Tetragonal Co3Ni9O16 from first principles

The starting structure is that of Co9Cu3O16 (C222), with Co replaced by Ni, and Cu replaced by Co.

VASP relaxed the atoms and the lattice in PBE+U, with PBE PAW potentials (O, Co, Ni_pv), a 520 eV cutoff, Gaussian smearing of 0.05 eV, U = 3.32 eV on Co d, U = 6.2 eV on Ni d and 4×4×3 k-points along the computed cell's own vectors. r2SCAN was run once at that geometry, with no U, from the same starting spins. The spins are collinear and spin–orbit coupling is left out, so no moment has an orbital part. An atom's moment is the part within a sphere round it, so the atoms' moments needn't add up to the cell's. In a test, such moments on V to Ni lay typically 0.2 to 0.4 μB from measured ordered moments. In a test, a search of spin orders like the one below ended with antiparallel spins for three in four known antiferromagnets, and with parallel ones for seven in eight ferromagnets.

Computing times, on virtual CPUs of a shared Intel Xeon server
Method | k-points | Work | Runs | Total CPU time
PBE+U (VASP) | 4×4×3 | 1 cell of 28 atoms, relaxed | 25 | 48 h
r2SCAN (VASP) | 4×4×3 | 1 cell of 28 atoms, fixed geometry | 1 | 2.9 h
A total includes any relaxation, mostly from another method's geometry, and further runs for band edges, spin states, other properties or references, whose cells and meshes can differ.

In a metal, r2SCAN tends to overstate moments. The PBE+U formation energy is against the pure elements, each relaxed by the same method but with no U on Co or Ni. It includes the fitted corrections of Wang et al. (2021) that the Materials Project uses: −0.687 eV for each O, −1.638 eV for each Co and −2.541 eV for each Ni. In a test on known compounds, such values lay typically 0.05 eV per atom from measured enthalpies, and over 0.18 in one case of ten. It doesn't show whether the crystal is stable against other compounds.

The crystal is tetragonal, P-4m2 (No. 115), with a = 5.841 Å, c = 8.276 Å. These and the sites are of the conventional cell, and the computed one has 28 atoms.

Element | Site | Position | Spin moment in PBE+U (μB) | Spin moment in r2SCAN (μB)
O | 4j | 0, 0.2557, 0.1264 | 0.25 | 0.15
O | 4k | 1/2, 0.2556, 0.1213 | 0.26 | 0.17
O | 4k | 0.2386, 1/2, 0.3681 | 0.17 | 0.10
O | 4j | 0.2439, 0, 0.3769 | 0.27 | 0.18
Co | 2g | 1/2, 0, 0.2496 | 3.06 | 2.92
Co | 1a | 0, 0, 0 | 3.06 | 2.90
Ni | 4k | 0.2498, 1/2, 0.1253 | −1.60 | −1.29
Ni | 4j | 0, 0.2510, 0.3748 | −1.61 | −1.30
Ni | 1c | 1/2, 1/2, 1/2 | 2.04 | 1.80

Net spin moment of the 28-atom cell: PBE+U gives 3.00 μB, r2SCAN gives 3.00 μB
Formation energy: PBE+U gives −1.161 eV/atom
Volume: PBE+U gives 10.08 Å³ per atom

In PBE+U the state given has antiparallel spins that don't cancel, and no gap or one of under 0.1 eV. Its spins started with sizes of 4 μB on Co and 3 μB on Ni. The crystal was first relaxed from a start with parallel spins, and two other patterns of signs were then tried at that geometry. The lower lay 195 meV per atom of Co or Ni below the first state, so it was relaxed in its turn and is the one given. The first had parallel spins, with a net moment of 27.00 μB for this cell. An order that wasn't tried may lie lower. The relaxation kept the symmetry of the atoms and their starting spins. Any distortions of under 0.02 Å were then averaged out. The crystal started in the space group C222 and ended in P-4m2. That change may belong to this one state at 0 K, and need not be seen in a sample.